Relaxed structures: Hf2SnSiO8

Biaxial strain was applied to Hf2SnSiO8 in the (010) plane. Positive strain is tensile. Indices refer to the conventional cell of the ordered crystal (P-1). The atoms and the rest of the lattice relaxed, so that the only stress is the imposed one.

Hf2SnSiO8 (P-1), relaxed in PBEsol (VASP):
{"group": "P-1", "cell": {"a": 4.692, "b": 5.51, "c": 5.541, "alpha": 68.18, "beta": 89.77, "gamma": 89.34}, "sites": [["Hf", "1a", 0, 0, 0], ["Hf", "1e", 0.5, 0.5, 0], ["O", "2i", 0.1797, 0.6243, 0.1897], ["O", "2i", 0.1818, 0.1834, 0.6293], ["O", "2i", 0.2712, 0.6451, 0.6508], ["O", "2i", 0.3324, 0.1377, 0.1394], ["Si", "1g", 0, 0.5, 0.5], ["Sn", "1f", 0.5, 0, 0.5]]}

Hf2SnSiO8 (P-1), -1% biaxial strain in the (010) plane, relaxed in PBEsol (VASP):
{"group": "P-1", "cell": {"a": 4.644, "b": 5.486, "c": 5.538, "alpha": 68.6, "beta": 89.5, "gamma": 89.77}, "sites": [["Hf", "1a", 0, 0, 0], ["Hf", "1f", 0.5, 0, 0.5], ["O", "2i", 0.1786, 0.1883, 0.6257], ["O", "2i", 0.1828, 0.6281, 0.1841], ["O", "2i", 0.2706, 0.6493, 0.6453], ["O", "2i", 0.3347, 0.1378, 0.1389], ["Si", "1g", 0, 0.5, 0.5], ["Sn", "1e", 0.5, 0.5, 0]]}

Hf2SnSiO8 (P-1), -0.5% biaxial strain in the (010) plane, relaxed in PBEsol (VASP):
{"group": "P-1", "cell": {"a": 4.668, "b": 5.514, "c": 5.524, "alpha": 68.39, "beta": 89.42, "gamma": 89.77}, "sites": [["Hf", "1a", 0, 0, 0], ["Hf", "1f", 0.5, 0, 0.5], ["O", "2i", 0.1792, 0.189, 0.625], ["O", "2i", 0.1824, 0.6287, 0.1837], ["O", "2i", 0.2708, 0.6501, 0.6452], ["O", "2i", 0.3335, 0.1386, 0.1383], ["Si", "1g", 0, 0.5, 0.5], ["Sn", "1e", 0.5, 0.5, 0]]}

Hf2SnSiO8 (P-1), +0.5% biaxial strain in the (010) plane, relaxed in PBEsol (VASP):
{"group": "P-1", "cell": {"a": 4.715, "b": 5.497, "c": 5.569, "alpha": 67.97, "beta": 89.77, "gamma": 89.27}, "sites": [["Hf", "1a", 0, 0, 0], ["Hf", "1e", 0.5, 0.5, 0], ["O", "2i", 0.1801, 0.6235, 0.1904], ["O", "2i", 0.1813, 0.183, 0.6299], ["O", "2i", 0.2716, 0.645, 0.6515], ["O", "2i", 0.3314, 0.1371, 0.1402], ["Si", "1g", 0, 0.5, 0.5], ["Sn", "1f", 0.5, 0, 0.5]]}

Hf2SnSiO8 (P-1), +1% biaxial strain in the (010) plane, relaxed in PBEsol (VASP):
{"group": "P-1", "cell": {"a": 4.738, "b": 5.484, "c": 5.597, "alpha": 67.75, "beta": 89.77, "gamma": 89.2}, "sites": [["Hf", "1a", 0, 0, 0], ["Hf", "1e", 0.5, 0.5, 0], ["O", "2i", 0.1804, 0.6228, 0.191], ["O", "2i", 0.1806, 0.1826, 0.6304], ["O", "2i", 0.2721, 0.6448, 0.6521], ["O", "2i", 0.3305, 0.1365, 0.1408], ["Si", "1g", 0, 0.5, 0.5], ["Sn", "1f", 0.5, 0, 0.5]]}

Hf2SnSiO8 (P-1), +1% biaxial strain in the (010) plane, other dimensions held, relaxed in PBEsol (VASP):
{"group": "P-1", "cell": {"a": 4.738, "b": 5.517, "c": 5.597, "alpha": 67.98, "beta": 89.77, "gamma": 89.34}, "sites": [["Hf", "1a", 0, 0, 0], ["Hf", "1e", 0.5, 0.5, 0], ["O", "2i", 0.1803, 0.6242, 0.1905], ["O", "2i", 0.1812, 0.1833, 0.6305], ["O", "2i", 0.272, 0.6451, 0.6521], ["O", "2i", 0.3301, 0.1379, 0.1409], ["Si", "1g", 0, 0.5, 0.5], ["Sn", "1f", 0.5, 0, 0.5]]}
